Crystal record: Cu2HgSiSe2Te2 (C2)

The starting structure is a calculated one from the Open Quantum Materials Database.

How was it computed?
The geometry is from r2SCAN (our DFT code, 500 eV cutoff) under symmetry constraints. Single-point runs followed with G0W0@r2SCAN (VASP). Values from PBEsol (our DFT code) follow a separate relaxation.

Computing times, on virtual CPUs of a shared AMD EPYC server
Method | k-points | One run
r2SCAN (our DFT code) | 5×5×5 | 2.1 min on 1 CPU
PBEsol (our DFT code) | 5×5×5 | 67 s on 1 CPU
r2SCAN+D3(BJ) (GPAW) | 5×5×5 | not given
MGGAC (VASP) | 5×5×5 | not given
HSE06 (our DFT code) | 3×3×3 | 98 s on 1 CPU
HISS+SOC (our DFT code) | 3×3×3 | 2 min on 12 CPUs
G0W0@r2SCAN (VASP) | 3×3×3 | not given
evGW0@r2SCAN (VASP) | 2×2×2 | not given
One run is the wall time to compute the 8-atom cell from scratch, at fixed geometry with those k-points, plus any analysis of its bands, orbitals and charges, which differs between methods. Semilocal runs correct the energies, forces and stresses of HSE06 (our DFT code) and HISS+SOC (our DFT code) for a coarse k-mesh, and a single run's time leaves them out.

The G0W0@r2SCAN gap is rough, as its basis and k-mesh aren't fully converged. Spin-orbit coupling is left out of the properties listed below, though the crystal holds Hg and Te.

Where are the atoms?
The crystal is monoclinic (C2). Its primitive cell in POSCAR format:
Cu2HgSiSe2Te2
1.0
6.3638 -2.9816 0.0079
6.3638 2.9816 0.0079
-2.6747 0 5.3056
Si Cu Se Te Hg
1 2 2 2 1
Direct
0.9727 0.0273 0.5
0.2548 0.2451 0.2766
0.7549 0.7452 0.7234
0.8991 0.36 0.4022
0.64 0.1009 0.5978
0.358 0.9192 0.8604
0.0808 0.642 0.1396
0.4993 0.5007 0

What does the calculation predict?
Method | Band gap (eV) | Formation energy (eV/atom) | Volume per atom (Å³) | Bulk modulus (GPa)
r2SCAN | 0.21 | −0.241 | 25.18 | n/a
G0W0@r2SCAN | 0.41 | n/a | n/a | n/a
PBEsol | 0.00 | −0.171 | 24.58 | 62

The r2SCAN gap is so narrow that the bands may be crossed or inverted. The self-consistent evGW0@r2SCAN in the program VASP gives a band gap of 0.34 eV. The hybrid HISS+SOC in our DFT code disagrees on the band gap, giving 1.17 eV. The hybrid HSE06 in our DFT code disagrees on the band gap, giving 0.85 eV.

What is known of its stability?
At 0 K, r2SCAN finds no imaginary vibration at the zone centre.